Crystal record: WCdInF6 (P312)

WCdInF6 was built from MoZnInF6 (P312) by replacing Zn by Cd, then replacing Mo by W.

Our DFT code relaxed the cell in r2SCAN, with our DFT code's soft PAW datasets, plane waves to 500 eV, Gaussian smearing of 0.1 eV. A copy was also relaxed with the hybrid HSE06 (our DFT code) and PBEsol (our DFT code).

Computing times, on virtual CPUs of a shared AMD EPYC server
Method | k-points | One run
r2SCAN (our DFT code) | 6×6×6 | 54 s on 1 CPU
PBEsol (our DFT code) | 6×6×6 | 35 s on 1 CPU
LAK (VASP) | 6×6×6 | not given
MS-PBEl (VASP) | 6×6×6 | not given
HSE06 (our DFT code) | 6×6×6 | 67 s on 6 CPUs
One run is the wall time to compute the 9-atom cell from scratch, at fixed geometry with those k-points, plus any analysis of its bands, orbitals and charges, which differs between methods.

The cell's proportions changed by 37% as it relaxed. A machine-learned potential finds that this structure, once disturbed, distorts and gains at least 66 meV per atom. HSE06 tends to make a metal's bands too wide and its moments too large, so a GGA is often nearer to measurement. The density of states is a broadened average over interpolated bands, and can be 20% or more from the value at the Fermi level itself. A review of the runs doubts the band gap and density of states, as a missing or small moment may come from starting with too little spin, or none.

data_WCdInF6
_symmetry_space_group_name_H-M 'P312'
_symmetry_Int_Tables_number 149
_cell_length_a 6.868
_cell_length_b 6.868
_cell_length_c 4.508
_cell_angle_alpha 90
_cell_angle_beta 90
_cell_angle_gamma 120
loop_
_atom_site_label
_atom_site_fract_x
_atom_site_fract_y
_atom_site_fract_z
F1 0.4406 0.0974 0.2321
Cd1 0 0 0
W1 0.6667 0.3333 0
In1 0.3333 0.6667 0.5

Formation energy (eV/atom): r2SCAN gives −2.082, HSE06 gives −1.963, PBEsol gives −1.909
Volume per atom (Å³): r2SCAN gives 20.46, HSE06 gives 23.23, PBEsol gives 20.77
Density of states at E_F (states/eV per atom): r2SCAN gives 1.29, HSE06 gives 0.54, PBEsol gives 1.41
Highest phonon at Γ (cm⁻¹): r2SCAN gives 609, HSE06 gives 666, PBEsol gives 603

It has no band gap in r2SCAN, and the states at the Fermi level are mainly W d and F p. It has none in HSE06 either. In VASP, PBEsol gives a volume per atom of 20.20 Å³ (while in our DFT code it gives 20.77 Å³).

At 0 K, r2SCAN finds it unstable, with imaginary vibration at the zone centre (down to 27i cm⁻¹).